Tetragonal MgCuZn2Se4 from first principles

The starting structure is a calculated one from the Alexandria database (agm004872648).

Method
Structure relaxed by r2SCAN in the program VASP. Relaxed separately: PBEsol (VASP) and the machine-learned potential PET-OMat-S.

Computing times, on virtual CPUs of a shared Intel Xeon server
Method | k-points | One run
r2SCAN (VASP) | 9×9×9 | not given
r2SCAN (GPAW) | 9×9×9 | 5.1 min on 8 CPUs
PBEsol (VASP) | 9×9×9 | not given
mBEEF (VASP) | 9×9×9 | not given
PET-OMat-S | n/a | under 1 s on 1 CPU
PBEsol+DMFT (w2dynamics) | 6×6×6 | not given
One run is the wall time to compute the 8-atom cell from scratch, at fixed geometry with those k-points, plus any analysis of its bands, orbitals and charges, which differs between methods. DMFT's k-points and times are for primitive cells, which can have fewer atoms, and one run covers its bands and all the iterations of its loop.

The density of states is a broadened average over interpolated bands, and can be 20% or more from the value at the Fermi level itself.

Structure
The crystal is tetragonal (I-42m). Its primitive cell in fractional coordinates:
a, b, c = 7.017, 7.017, 7.017 Å; α, β, γ = 132.55°, 132.55°, 69.37°
Mg 0.5 0.5 0
Cu 0 0 0
Zn 0.25 0.75 0.5
Zn 0.75 0.25 0.5
Se 0.8897 0.3645 0
Se 0.6355 0.6355 0.5252
Se 0.3645 0.8897 0
Se 0.1103 0.1103 0.4748

Properties
Property | Method and value
Formation energy (eV/atom) | r2SCAN gives −0.769, PBEsol gives −0.601, PET-OMat-S gives −0.639
Volume per atom (Å³) | r2SCAN gives 23.00, PBEsol gives 22.67, PET-OMat-S gives 23.70
Bulk modulus (GPa) | PET-OMat-S gives 54
Density of states at E_F (states/eV per atom) | r2SCAN gives 0.66, PBEsol gives 0.62

It has no band gap in r2SCAN, and the states at the Fermi level are mainly Se p and Cu d. The hybrid HSE06 in the program VASP has no result, as it failed a test of convergence. Dynamical mean-field theory (PBEsol+DMFT in w2dynamics; U = 9.4 eV and J = 0.98 eV on Cu d; a static U of 3 eV on Se p) describes the paramagnet at 600 K. Such results depend on U and J, and some true Mott insulators stay metals. The paramagnet is a Fermi liquid. It has a mass enhancement of 1.0 and no large unscreened d moment.

Stability
At 0 K, PET-OMat-S finds no imaginary vibration in a supercell of 64 atoms.